Relaxed structures: Ta2MoN3

A uniaxial stress strained Ta2MoN3 along [0001]. Positive strain is tensile. The atoms and the rest of the lattice relaxed, so that the only stress is the imposed one.

Ta2MoN3 (R32), relaxed in vdW-DF3-opt1 (Quantum ESPRESSO):
{"group": "R32", "cell": {"a": 5.048, "c": 8.567}, "sites": [["Mo", "3b", 0, 0, 0.5], ["N", "9d", 0, 0.3295, 0], ["Ta", "6c", 0, 0, 0.1675]]}

Ta2MoN3 (R32), relaxed in r2SCAN+SOC (our DFT code):
{"group": "R32", "cell": {"a": 5.056, "c": 8.568}, "sites": [["Mo", "3b", 0, 0, 0.5], ["N", "9d", 0, 0.3288, 0], ["Ta", "6c", 0, 0, 0.1677]]}

Ta2MoN3 (R32), relaxed in HISS (our DFT code):
{"group": "R32", "cell": {"a": 5.029, "c": 8.483}, "sites": [["Mo", "3b", 0, 0, 0.5], ["N", "9d", 0, 0.3279, 0], ["Ta", "6c", 0, 0, 0.1684]]}

Ta2MoN3 (R32), relaxed in rev-vdW-DF2 (CP2K):
{"group": "R32", "cell": {"a": 5.054, "c": 8.568}, "sites": [["Mo", "3b", 0, 0, 0.5], ["N", "9d", 0, 0.3278, 0], ["Ta", "6c", 0, 0, 0.1677]]}

Ta2MoN3 (R32), -1% uniaxial strain along [0001], relaxed in r2SCAN (our DFT code):
{"group": "R32", "cell": {"a": 5.071, "c": 8.481}, "sites": [["Mo", "3b", 0, 0, 0.5], ["N", "9d", 0, 0.3285, 0], ["Ta", "6c", 0, 0, 0.1679]]}

Ta2MoN3 (R32), -1% uniaxial strain along [0001], relaxed in PBEsol (our DFT code):
{"group": "R32", "cell": {"a": 5.044, "c": 8.445}, "sites": [["Mo", "3b", 0, 0, 0.5], ["N", "9d", 0, 0.3295, 0], ["Ta", "6c", 0, 0, 0.1677]]}

Ta2MoN3 (R32), -1% uniaxial strain along [0001], relaxed in vdW-DF3-opt1 (Quantum ESPRESSO):
{"group": "R32", "cell": {"a": 5.061, "c": 8.481}, "sites": [["Mo", "3b", 0, 0, 0.5], ["N", "9d", 0, 0.3292, 0], ["Ta", "6c", 0, 0, 0.1677]]}

Ta2MoN3 (R32), -1% uniaxial strain along [0001], relaxed in r2SCAN+SOC (our DFT code):
{"group": "R32", "cell": {"a": 5.068, "c": 8.482}, "sites": [["Mo", "3b", 0, 0, 0.5], ["N", "9d", 0, 0.3285, 0], ["Ta", "6c", 0, 0, 0.1679]]}

Ta2MoN3 (R32), -1% uniaxial strain along [0001], relaxed in HSE06 (our DFT code):
{"group": "R32", "cell": {"a": 5.055, "c": 8.425}, "sites": [["Mo", "3b", 0, 0, 0.5], ["N", "9d", 0, 0.3283, 0], ["Ta", "6c", 0, 0, 0.1684]]}

Ta2MoN3 (R32), -1% uniaxial strain along [0001], relaxed in HISS (our DFT code):
{"group": "R32", "cell": {"a": 5.04, "c": 8.398}, "sites": [["Mo", "3b", 0, 0, 0.5], ["N", "9d", 0, 0.3275, 0], ["Ta", "6c", 0, 0, 0.1687]]}

Ta2MoN3 (R32), -1% uniaxial strain along [0001], relaxed in rev-vdW-DF2 (CP2K):
{"group": "R32", "cell": {"a": 5.067, "c": 8.482}, "sites": [["Mo", "3b", 0, 0, 0.5], ["N", "9d", 0, 0.3275, 0], ["Ta", "6c", 0, 0, 0.1679]]}

Ta2MoN3 (R32), +1% uniaxial strain along [0001], relaxed in r2SCAN (our DFT code):
{"group": "R32", "cell": {"a": 5.046, "c": 8.652}, "sites": [["Mo", "3b", 0, 0, 0.5], ["N", "9d", 0, 0.3291, 0], ["Ta", "6c", 0, 0, 0.1674]]}

Ta2MoN3 (R32), +1% uniaxial strain along [0001], relaxed in PBEsol (our DFT code):
{"group": "R32", "cell": {"a": 5.019, "c": 8.616}, "sites": [["Mo", "3b", 0, 0, 0.5], ["N", "9d", 0, 0.33, 0], ["Ta", "6c", 0, 0, 0.1673]]}

Ta2MoN3 (R32), +1% uniaxial strain along [0001], relaxed in vdW-DF3-opt1 (Quantum ESPRESSO):
{"group": "R32", "cell": {"a": 5.036, "c": 8.652}, "sites": [["Mo", "3b", 0, 0, 0.5], ["N", "9d", 0, 0.3297, 0], ["Ta", "6c", 0, 0, 0.1673]]}

Ta2MoN3 (R32), +1% uniaxial strain along [0001], relaxed in r2SCAN+SOC (our DFT code):
{"group": "R32", "cell": {"a": 5.045, "c": 8.654}, "sites": [["Mo", "3b", 0, 0, 0.5], ["N", "9d", 0, 0.3291, 0], ["Ta", "6c", 0, 0, 0.1675]]}

Ta2MoN3 (R32), +1% uniaxial strain along [0001], relaxed in HSE06 (our DFT code):
{"group": "R32", "cell": {"a": 5.032, "c": 8.595}, "sites": [["Mo", "3b", 0, 0, 0.5], ["N", "9d", 0, 0.3291, 0], ["Ta", "6c", 0, 0, 0.1677]]}

Ta2MoN3 (R32), +1% uniaxial strain along [0001], relaxed in HISS (our DFT code):
{"group": "R32", "cell": {"a": 5.018, "c": 8.568}, "sites": [["Mo", "3b", 0, 0, 0.5], ["N", "9d", 0, 0.3283, 0], ["Ta", "6c", 0, 0, 0.1681]]}

Ta2MoN3 (R32), +1% uniaxial strain along [0001], relaxed in rev-vdW-DF2 (CP2K):
{"group": "R32", "cell": {"a": 5.043, "c": 8.654}, "sites": [["Mo", "3b", 0, 0, 0.5], ["N", "9d", 0, 0.3281, 0], ["Ta", "6c", 0, 0, 0.1675]]}

Ta2MoN3 (R32), +2% uniaxial strain along [0001], relaxed in r2SCAN (our DFT code):
{"group": "R32", "cell": {"a": 5.035, "c": 8.738}, "sites": [["Mo", "3b", 0, 0, 0.5], ["N", "9d", 0, 0.3294, 0], ["Ta", "6c", 0, 0, 0.1672]]}

Ta2MoN3 (R32), +2% uniaxial strain along [0001], relaxed in PBEsol (our DFT code):
{"group": "R32", "cell": {"a": 5.008, "c": 8.701}, "sites": [["Mo", "3b", 0, 0, 0.5], ["N", "9d", 0, 0.3302, 0], ["Ta", "6c", 0, 0, 0.1671]]}

Ta2MoN3 (R32), +2% uniaxial strain along [0001], relaxed in vdW-DF3-opt1 (Quantum ESPRESSO):
{"group": "R32", "cell": {"a": 5.025, "c": 8.738}, "sites": [["Mo", "3b", 0, 0, 0.5], ["N", "9d", 0, 0.33, 0], ["Ta", "6c", 0, 0, 0.1671]]}

Ta2MoN3 (R32), +2% uniaxial strain along [0001], relaxed in r2SCAN+SOC (our DFT code):
{"group": "R32", "cell": {"a": 5.034, "c": 8.739}, "sites": [["Mo", "3b", 0, 0, 0.5], ["N", "9d", 0, 0.3293, 0], ["Ta", "6c", 0, 0, 0.1672]]}

Ta2MoN3 (R32), +2% uniaxial strain along [0001], relaxed in HSE06 (our DFT code):
{"group": "R32", "cell": {"a": 5.02, "c": 8.68}, "sites": [["Mo", "3b", 0, 0, 0.5], ["N", "9d", 0, 0.3294, 0], ["Ta", "6c", 0, 0, 0.1675]]}

Ta2MoN3 (R32), +2% uniaxial strain along [0001], relaxed in HISS (our DFT code):
{"group": "R32", "cell": {"a": 5.007, "c": 8.653}, "sites": [["Mo", "3b", 0, 0, 0.5], ["N", "9d", 0, 0.3286, 0], ["Ta", "6c", 0, 0, 0.1678]]}

Ta2MoN3 (R32), +2% uniaxial strain along [0001], relaxed in rev-vdW-DF2 (CP2K):
{"group": "R32", "cell": {"a": 5.032, "c": 8.739}, "sites": [["Mo", "3b", 0, 0, 0.5], ["N", "9d", 0, 0.3284, 0], ["Ta", "6c", 0, 0, 0.1673]]}

Ta2MoN3 (R32), +2% uniaxial strain along [0001], other dimensions held, relaxed in r2SCAN (our DFT code):
{"group": "R32", "cell": {"a": 5.058, "c": 8.738}, "sites": [["Mo", "3b", 0, 0, 0.5], ["N", "9d", 0, 0.3291, 0], ["Ta", "6c", 0, 0, 0.1673]]}

Ta2MoN3 (R32), +2% uniaxial strain along [0001], other dimensions held, relaxed in PBEsol (our DFT code):
{"group": "R32", "cell": {"a": 5.031, "c": 8.701}, "sites": [["Mo", "3b", 0, 0, 0.5], ["N", "9d", 0, 0.33, 0], ["Ta", "6c", 0, 0, 0.1672]]}

Ta2MoN3 (R32), +2% uniaxial strain along [0001], other dimensions held, relaxed in vdW-DF3-opt1 (Quantum ESPRESSO):
{"group": "R32", "cell": {"a": 5.048, "c": 8.738}, "sites": [["Mo", "3b", 0, 0, 0.5], ["N", "9d", 0, 0.3297, 0], ["Ta", "6c", 0, 0, 0.1672]]}

Ta2MoN3 (R32), +2% uniaxial strain along [0001], other dimensions held, relaxed in r2SCAN+SOC (our DFT code):
{"group": "R32", "cell": {"a": 5.056, "c": 8.739}, "sites": [["Mo", "3b", 0, 0, 0.5], ["N", "9d", 0, 0.3291, 0], ["Ta", "6c", 0, 0, 0.1673]]}

Ta2MoN3 (R32), +2% uniaxial strain along [0001], other dimensions held, relaxed in HSE06 (our DFT code):
{"group": "R32", "cell": {"a": 5.043, "c": 8.68}, "sites": [["Mo", "3b", 0, 0, 0.5], ["N", "9d", 0, 0.3291, 0], ["Ta", "6c", 0, 0, 0.1676]]}

Ta2MoN3 (R32), +2% uniaxial strain along [0001], other dimensions held, relaxed in HISS (our DFT code):
{"group": "R32", "cell": {"a": 5.029, "c": 8.653}, "sites": [["Mo", "3b", 0, 0, 0.5], ["N", "9d", 0, 0.3283, 0], ["Ta", "6c", 0, 0, 0.1679]]}

Ta2MoN3 (R32), +2% uniaxial strain along [0001], other dimensions held, relaxed in rev-vdW-DF2 (CP2K):
{"group": "R32", "cell": {"a": 5.054, "c": 8.739}, "sites": [["Mo", "3b", 0, 0, 0.5], ["N", "9d", 0, 0.3282, 0], ["Ta", "6c", 0, 0, 0.1673]]}
